Computed properties of VMo2CrO6 (R3)

The starting structure is a calculated one from the Alexandria database (agm004953039).

Method
We optimised the atoms and lattice with plane-wave r2SCAN in our DFT code, keeping the symmetry. For comparison we relaxed it with the hybrid HSE06 (our DFT code) and PBEsol (our DFT code).

Computing times, on virtual CPUs of a shared AMD EPYC server
Method | k-points | One run
r2SCAN (our DFT code) | 8×8×8 | 97 s on 1 CPU
PBEsol (our DFT code) | 8×8×8 | 64 s on 1 CPU
r2SCAN+rVV10 (our DFT code) | 8×8×8 | 71 s on 1 CPU
rMS-RPBEl (VASP) | 8×8×8 | not given
HSE06 (our DFT code) | 8×8×8 | 85 s on 6 CPUs
HSE12s (our DFT code) | 8×8×8 | 97 s on 6 CPUs
PBEsol+DMFT (w2dynamics) | 10×10×10 | not given
One run is the wall time to compute the 10-atom cell from scratch, at fixed geometry with those k-points, plus any analysis of its bands, orbitals and charges, which differs between methods. DMFT's k-points and times are for primitive cells, which can have fewer atoms, and one run covers its bands and all the iterations of its loop.

The properties listed below are for a state with no moment on Cr. HSE06 tends to make a metal's bands too wide and its moments too large, so a GGA is often nearer to measurement. The density of states is a broadened average over interpolated bands, and can be 20% or more from the value at the Fermi level itself.

Properties
Property | Method and value
Formation energy (eV/atom) | r2SCAN gives −1.955, HSE06 gives −1.681, PBEsol gives −1.910
Volume per atom (Å³) | r2SCAN gives 9.78, HSE06 gives 9.58, PBEsol gives 9.62
Bulk modulus (GPa) | PBEsol gives 280
Density of states at E_F (states/eV per atom) | r2SCAN gives 0.44, HSE06 gives 0.28, PBEsol gives 0.45
Shear modulus (GPa) | PBEsol gives 98
Debye temperature from elasticity (K) | PBEsol gives 600

It has no band gap in r2SCAN, and the states at the Fermi level are mainly Mo d, V d and Cr d. It has none in HSE06 or HSE12s either. The machine-learned potential MACE-MPA-0 has no result, as it relaxes the crystal to another structure. Dynamical mean-field theory (PBEsol+DMFT in w2dynamics; U = 5.7 eV and J = 0.7 eV on Cr d; U = 3.7 eV and J = 0.53 eV on Mo d; U = 5.8 eV and J = 0.64 eV on V d; a static U of 8 eV on O p) describes the paramagnet at 600 K. Such results depend on U and J, and some true Mott insulators stay metals. The paramagnet is a Fermi liquid. It has a mass enhancement of 1.5 and no large unscreened d moment.

Stability
At 0 K, r2SCAN finds no imaginary vibration at the zone centre, though HSE06 finds it unstable against strain.

Structure
The crystal is trigonal (R3). Its primitive cell in fractional coordinates:
a, b, c = 5.883, 5.883, 5.883 Å; α, β, γ = 46.49°, 46.49°, 46.49°
O 0.0713 0.3924 0.7367
O 0.3924 0.7367 0.0713
O 0.7367 0.0713 0.3924
O 0.5738 0.238 0.8936
O 0.238 0.8936 0.5738
O 0.8936 0.5738 0.238
V 0.4884 0.4884 0.4884
Cr 0.9872 0.9872 0.9872
Mo 0.8138 0.8138 0.8138
Mo 0.3143 0.3143 0.3143